Relaxed structures: Pb2ZrTiO6

A uniaxial stress strained Pb2ZrTiO6 along [110]. Positive strain is tensile. Indices refer to the conventional cell of the ordered crystal (P4mm). On the tetragonal axes of the simpler crystal in which Ti and Zr aren't told apart, [110] is of the type <100>. The atoms and the rest of the lattice relaxed, so that the only stress is the imposed one.

Pb2ZrTiO6 (P4mm), +0.75% uniaxial strain along [110], relaxed in PBE (Quantum ESPRESSO):
{"group": "Cmm2", "cell": {"a": 8.009, "b": 8.08, "c": 4.414}, "sites": [["O", "2a", 0, 0, 0.0217], ["O", "2b", 0, 0.5, 0.9792], ["O", "4d", 0.2419, 0, 0.5147], ["O", "4e", 0, 0.2424, 0.5119], ["Pb", "4c", 0.25, 0.25, 0.8615], ["Ti", "2a", 0, 0, 0.417], ["Zr", "2b", 0, 0.5, 0.4255]]}

Pb2ZrTiO6 (P4mm), +1.5% uniaxial strain along [110], relaxed in PBE (Quantum ESPRESSO):
{"group": "Cmm2", "cell": {"a": 8.005, "b": 8.14, "c": 4.384}, "sites": [["O", "2a", 0, 0, 0.0202], ["O", "2b", 0, 0.5, 0.9781], ["O", "4d", 0.2417, 0, 0.5152], ["O", "4e", 0, 0.2426, 0.51], ["Pb", "4c", 0.25, 0.25, 0.8623], ["Ti", "2a", 0, 0, 0.4182], ["Zr", "2b", 0, 0.5, 0.4281]]}

Pb2ZrTiO6 (P4mm), +2.25% uniaxial strain along [110], relaxed in PBE (Quantum ESPRESSO):
{"group": "Cmm2", "cell": {"a": 7.999, "b": 8.2, "c": 4.358}, "sites": [["O", "2a", 0, 0, 0.019], ["O", "2b", 0, 0.5, 0.9772], ["O", "4d", 0.2415, 0, 0.5157], ["O", "4e", 0, 0.2428, 0.5084], ["Pb", "4c", 0.25, 0.25, 0.8627], ["Ti", "2a", 0, 0, 0.4193], ["Zr", "2b", 0, 0.5, 0.4305]]}

Pb2ZrTiO6 (P4mm), +2.25% uniaxial strain along [110], other dimensions held, relaxed in PBE (Quantum ESPRESSO):
{"group": "Cmm2", "cell": {"a": 8.019, "b": 8.2, "c": 4.44}, "sites": [["O", "2a", 0, 0, 0.0264], ["O", "2b", 0, 0.5, 0.9834], ["O", "4d", 0.2417, 0, 0.5173], ["O", "4e", 0, 0.243, 0.5108], ["Pb", "4c", 0.25, 0.25, 0.8552], ["Ti", "2a", 0, 0, 0.4178], ["Zr", "2b", 0, 0.5, 0.4253]]}
